Relaxed structures: Zr4O

In Zr4O, every Zr atom was replaced by Ti or Hf. Each began in the structure of Zr4O, and the atoms and the lattice relaxed within its symmetry.

Zr4O (Pm-3m), relaxed in LDA (GPAW):
{"group": "Pm-3m", "cell": {"a": 4.447}, "sites": [["O", "1b", 0.5, 0.5, 0.5], ["Zr", "1a", 0, 0, 0], ["Zr", "3c", 0, 0.5, 0.5]]}

Zr4O (Pm-3m), relaxed in r2SCAN+SOC (our DFT code):
{"group": "Pm-3m", "cell": {"a": 4.548}, "sites": [["O", "1b", 0.5, 0.5, 0.5], ["Zr", "1a", 0, 0, 0], ["Zr", "3c", 0, 0.5, 0.5]]}

Ti4O (Pm-3m), relaxed in PBEsol (our DFT code):
{"group": "Pm-3m", "cell": {"a": 4.108}, "sites": [["O", "1b", 0.5, 0.5, 0.5], ["Ti", "1a", 0, 0, 0], ["Ti", "3c", 0, 0.5, 0.5]]}

Ti4O (Pm-3m), relaxed in LDA (GPAW):
{"group": "Pm-3m", "cell": {"a": 4.071}, "sites": [["O", "1b", 0.5, 0.5, 0.5], ["Ti", "1a", 0, 0, 0], ["Ti", "3c", 0, 0.5, 0.5]]}

Ti4O (Pm-3m), relaxed in r2SCAN+SOC (our DFT code):
{"group": "Pm-3m", "cell": {"a": 4.147}, "sites": [["O", "1b", 0.5, 0.5, 0.5], ["Ti", "1a", 0, 0, 0], ["Ti", "3c", 0, 0.5, 0.5]]}

Hf4O (Pm-3m), relaxed in LDA (GPAW):
{"group": "Pm-3m", "cell": {"a": 4.406}, "sites": [["Hf", "1a", 0, 0, 0], ["Hf", "3c", 0, 0.5, 0.5], ["O", "1b", 0.5, 0.5, 0.5]]}

Hf4O (Pm-3m), relaxed in r2SCAN+SOC (our DFT code):
{"group": "Pm-3m", "cell": {"a": 4.491}, "sites": [["Hf", "1a", 0, 0, 0], ["Hf", "3c", 0, 0.5, 0.5], ["O", "1b", 0.5, 0.5, 0.5]]}

Ti4O (Pm-3m), held on the lattice of Zr4O, relaxed in r2SCAN (our DFT code):
{"group": "Pm-3m", "cell": {"a": 4.55}, "sites": [["O", "1b", 0.5, 0.5, 0.5], ["Ti", "1a", 0, 0, 0], ["Ti", "3c", 0, 0.5, 0.5]]}

Ti4O (Pm-3m), held on the lattice of Zr4O, relaxed in PBEsol (our DFT code):
{"group": "Pm-3m", "cell": {"a": 4.496}, "sites": [["O", "1b", 0.5, 0.5, 0.5], ["Ti", "1a", 0, 0, 0], ["Ti", "3c", 0, 0.5, 0.5]]}

Ti4O (Pm-3m), held on the lattice of Zr4O, relaxed in LDA (GPAW):
{"group": "Pm-3m", "cell": {"a": 4.447}, "sites": [["O", "1b", 0.5, 0.5, 0.5], ["Ti", "1a", 0, 0, 0], ["Ti", "3c", 0, 0.5, 0.5]]}

Ti4O (Pm-3m), held on the lattice of Zr4O, relaxed in r2SCAN+SOC (our DFT code):
{"group": "Pm-3m", "cell": {"a": 4.548}, "sites": [["O", "1b", 0.5, 0.5, 0.5], ["Ti", "1a", 0, 0, 0], ["Ti", "3c", 0, 0.5, 0.5]]}
